Relaxed structures: CoFe

The amount of Sc in CoFe was varied, by putting it in place of one Co atom in cells of 54, 32 and 16 atoms. In each cell the atoms and the lattice relaxed.

CoFe (Pm-3m), spin-polarized, relaxed in WC (GPAW):
{"group": "Pm-3m", "cell": {"a": 2.813}, "sites": [["Co", "1b", 0.5, 0.5, 0.5], ["Fe", "1a", 0, 0, 0]]}

CoFe (Pm-3m), spin-polarized, relaxed in vdW-DF2 (VASP):
{"group": "Pm-3m", "cell": {"a": 2.9}, "sites": [["Co", "1b", 0.5, 0.5, 0.5], ["Fe", "1a", 0, 0, 0]]}

CoFe (Pm-3m), spin-polarized, relaxed in TPSS (VASP):
{"group": "Pm-3m", "cell": {"a": 2.817}, "sites": [["Co", "1b", 0.5, 0.5, 0.5], ["Fe", "1a", 0, 0, 0]]}

CoFe (Pm-3m), spin-polarized, relaxed in HSE03 (our DFT code):
{"group": "Pm-3m", "cell": {"a": 2.87}, "sites": [["Co", "1b", 0.5, 0.5, 0.5], ["Fe", "1a", 0, 0, 0]]}

Sc substituting for Co in CoFe (Pm-3m), 3.7% Sc, spin-polarized, relaxed in r2SCAN (our DFT code):
{"group": "Pm-3m", "cell": {"a": 8.547}, "sites": [["Co", "6e", 0, 0, 0.336], ["Co", "8g", 0.3349, 0.3349, 0.3349], ["Co", "12i", 0, 0.3343, 0.3343], ["Fe", "1b", 0.5, 0.5, 0.5], ["Fe", "6f", 0.167, 0.5, 0.5], ["Fe", "8g", 0.1724, 0.1724, 0.1724], ["Fe", "12j", 0.1669, 0.1669, 0.5], ["Sc", "1a", 0, 0, 0]]}

Sc substituting for Co in CoFe (Pm-3m), 3.7% Sc, spin-polarized, relaxed in PBEsol (our DFT code):
{"group": "Pm-3m", "cell": {"a": 8.435}, "sites": [["Co", "6e", 0, 0, 0.3361], ["Co", "8g", 0.3348, 0.3348, 0.3348], ["Co", "12i", 0, 0.3342, 0.3342], ["Fe", "1b", 0.5, 0.5, 0.5], ["Fe", "6f", 0.167, 0.5, 0.5], ["Fe", "8g", 0.1718, 0.1718, 0.1718], ["Fe", "12j", 0.1669, 0.1669, 0.5], ["Sc", "1a", 0, 0, 0]]}

Sc substituting for Co in CoFe (Pm-3m), 3.7% Sc, spin-polarized, relaxed in vdW-DF2 (VASP):
{"group": "Pm-3m", "cell": {"a": 8.731}, "sites": [["Co", "6e", 0, 0, 0.3355], ["Co", "8g", 0.335, 0.335, 0.335], ["Co", "12i", 0, 0.3342, 0.3342], ["Fe", "1b", 0.5, 0.5, 0.5], ["Fe", "6f", 0.167, 0.5, 0.5], ["Fe", "8g", 0.1727, 0.1727, 0.1727], ["Fe", "12j", 0.1668, 0.1668, 0.5], ["Sc", "1a", 0, 0, 0]]}

Sc substituting for Co in CoFe (Pm-3m), 6.25% Sc, spin-polarized, relaxed in r2SCAN (our DFT code):
{"group": "Fm-3m", "cell": {"a": 11.427}, "sites": [["Co", "4b", 0, 0, 0.5], ["Co", "8c", 0.25, 0.25, 0.25], ["Co", "24d", 0, 0.25, 0.25], ["Co", "24e", 0, 0, 0.2525], ["Fe", "32f", 0.1245, 0.1245, 0.3755], ["Fe", "32f", 0.129, 0.129, 0.129], ["Sc", "4a", 0, 0, 0]]}

Sc substituting for Co in CoFe (Pm-3m), 6.25% Sc, spin-polarized, relaxed in PBEsol (our DFT code):
{"group": "Fm-3m", "cell": {"a": 11.268}, "sites": [["Co", "4b", 0, 0, 0.5], ["Co", "8c", 0.25, 0.25, 0.25], ["Co", "24d", 0, 0.25, 0.25], ["Co", "24e", 0, 0, 0.2525], ["Fe", "32f", 0.1247, 0.1247, 0.3753], ["Fe", "32f", 0.1285, 0.1285, 0.1285], ["Sc", "4a", 0, 0, 0]]}

Sc substituting for Co in CoFe (Pm-3m), 6.25% Sc, spin-polarized, relaxed in vdW-DF2 (VASP):
{"group": "Fm-3m", "cell": {"a": 11.671}, "sites": [["Co", "4b", 0, 0, 0.5], ["Co", "8c", 0.25, 0.25, 0.25], ["Co", "24d", 0, 0.25, 0.25], ["Co", "24e", 0, 0, 0.2518], ["Fe", "32f", 0.1245, 0.1245, 0.3755], ["Fe", "32f", 0.129, 0.129, 0.129], ["Sc", "4a", 0, 0, 0]]}

Sc substituting for Co in CoFe (Pm-3m), 12.5% Sc, spin-polarized, relaxed in r2SCAN (our DFT code):
{"group": "Pm-3m", "cell": {"a": 5.751}, "sites": [["Co", "1b", 0.5, 0.5, 0.5], ["Co", "3c", 0, 0.5, 0.5], ["Co", "3d", 0, 0, 0.5], ["Fe", "8g", 0.2573, 0.2573, 0.2573], ["Sc", "1a", 0, 0, 0]]}

Sc substituting for Co in CoFe (Pm-3m), 12.5% Sc, spin-polarized, relaxed in PBEsol (our DFT code):
{"group": "Pm-3m", "cell": {"a": 5.669}, "sites": [["Co", "1b", 0.5, 0.5, 0.5], ["Co", "3c", 0, 0.5, 0.5], ["Co", "3d", 0, 0, 0.5], ["Fe", "8g", 0.2565, 0.2565, 0.2565], ["Sc", "1a", 0, 0, 0]]}

Sc substituting for Co in CoFe (Pm-3m), 12.5% Sc, spin-polarized, relaxed in WC (GPAW):
{"group": "Pm-3m", "cell": {"a": 5.691}, "sites": [["Co", "1b", 0.5, 0.5, 0.5], ["Co", "3c", 0, 0.5, 0.5], ["Co", "3d", 0, 0, 0.5], ["Fe", "8g", 0.2565, 0.2565, 0.2565], ["Sc", "1a", 0, 0, 0]]}

Sc substituting for Co in CoFe (Pm-3m), 12.5% Sc, spin-polarized, relaxed in vdW-DF2 (VASP):
{"group": "Pm-3m", "cell": {"a": 5.874}, "sites": [["Co", "1b", 0.5, 0.5, 0.5], ["Co", "3c", 0, 0.5, 0.5], ["Co", "3d", 0, 0, 0.5], ["Fe", "8g", 0.2571, 0.2571, 0.2571], ["Sc", "1a", 0, 0, 0]]}

Sc substituting for Co in CoFe (Pm-3m), 12.5% Sc, spin-polarized, relaxed in TPSS (VASP):
{"group": "Pm-3m", "cell": {"a": 5.707}, "sites": [["Co", "1b", 0.5, 0.5, 0.5], ["Co", "3c", 0, 0.5, 0.5], ["Co", "3d", 0, 0, 0.5], ["Fe", "8g", 0.2569, 0.2569, 0.2569], ["Sc", "1a", 0, 0, 0]]}

Sc substituting for Co in CoFe (Pm-3m), 12.5% Sc, spin-polarized, relaxed in HSE06 (our DFT code):
{"group": "Pm-3m", "cell": {"a": 5.825}, "sites": [["Co", "1b", 0.5, 0.5, 0.5], ["Co", "3c", 0, 0.5, 0.5], ["Co", "3d", 0, 0, 0.5], ["Fe", "8g", 0.2588, 0.2588, 0.2588], ["Sc", "1a", 0, 0, 0]]}

Sc substituting for Co in CoFe (Pm-3m), 12.5% Sc, spin-polarized, relaxed in HSE03 (our DFT code):
{"group": "Pm-3m", "cell": {"a": 5.828}, "sites": [["Co", "1b", 0.5, 0.5, 0.5], ["Co", "3c", 0, 0.5, 0.5], ["Co", "3d", 0, 0, 0.5], ["Fe", "8g", 0.2588, 0.2588, 0.2588], ["Sc", "1a", 0, 0, 0]]}

Sc substituting for Co in CoFe (Pm-3m), 12.5% Sc, spin-polarized, relaxed in LDA (CP2K):
{"group": "Pm-3m", "cell": {"a": 5.618}, "sites": [["Co", "1b", 0.5, 0.5, 0.5], ["Co", "3c", 0, 0.5, 0.5], ["Co", "3d", 0, 0, 0.5], ["Fe", "8g", 0.2562, 0.2562, 0.2562], ["Sc", "1a", 0, 0, 0]]}
